Relaxed structures: ZrCuSiP

Superlattices of ZrCuSiP and ZrCuGeP were built with (100) interfaces. Each has n planes of Si and then n of Ge, and n was varied. Each stands free: its atoms and lattice relaxed, so the two kinds of layer share one in-plane lattice. The two pure crystals are given unstrained, in the same structure.

ZrCuSiP (P4/nmm), relaxed in r2SCAN (VASP):
{"group": "P4/nmm", "origin": 2, "cell": {"a": 3.578, "c": 9.51}, "sites": [["Cu", "2a", 0.25, 0.75, 0], ["P", "2c", 0.25, 0.25, 0.1692], ["Si", "2b", 0.25, 0.75, 0.5], ["Zr", "2c", 0.25, 0.25, 0.7285]]}

Zr2Cu2SiGeP2 (P-4m2), 1 + 1 superlattice, relaxed in r2SCAN (VASP):
{"group": "P-4m2", "cell": {"a": 3.605, "c": 9.508}, "sites": [["Cu", "1a", 0, 0, 0], ["Cu", "1b", 0.5, 0.5, 0], ["Ge", "1d", 0, 0, 0.5], ["P", "2g", 0, 0.5, 0.8319], ["Si", "1c", 0.5, 0.5, 0.5], ["Zr", "2g", 0, 0.5, 0.2692]]}

Zr2Cu2SiGeP2 (P-4m2), 1 + 1 superlattice, relaxed in PBEsol (Quantum ESPRESSO):
{"group": "P-4m2", "cell": {"a": 3.584, "c": 9.35}, "sites": [["Cu", "1a", 0, 0, 0], ["Cu", "1b", 0.5, 0.5, 0], ["Ge", "1d", 0, 0, 0.5], ["P", "2g", 0, 0.5, 0.8296], ["Si", "1c", 0.5, 0.5, 0.5], ["Zr", "2g", 0, 0.5, 0.267]]}

Zr2Cu2SiGeP2 (P21/m), 2 + 2 superlattice, relaxed in PBEsol (Quantum ESPRESSO):
{"group": "P2_1/m", "cell": {"a": 7.166, "b": 3.586, "c": 9.349, "beta": 90.0}, "sites": [["Cu", "2e", 0.1252, 0.75, 0.9992], ["Cu", "2e", 0.3752, 0.25, 0.999], ["Ge", "2e", 0.3691, 0.25, 0.4995], ["P", "2e", 0.1253, 0.25, 0.1698], ["P", "2e", 0.3752, 0.75, 0.8288], ["Si", "2e", 0.1188, 0.75, 0.5002], ["Zr", "2e", 0.1233, 0.25, 0.7325], ["Zr", "2e", 0.3736, 0.75, 0.2665]]}

ZrCuGeP (P4/nmm), relaxed in PBEsol (Quantum ESPRESSO):
{"group": "P4/nmm", "origin": 2, "cell": {"a": 3.613, "c": 9.346}, "sites": [["Cu", "2a", 0.25, 0.75, 0], ["Ge", "2b", 0.25, 0.75, 0.5], ["P", "2c", 0.25, 0.25, 0.1692], ["Zr", "2c", 0.25, 0.25, 0.7355]]}
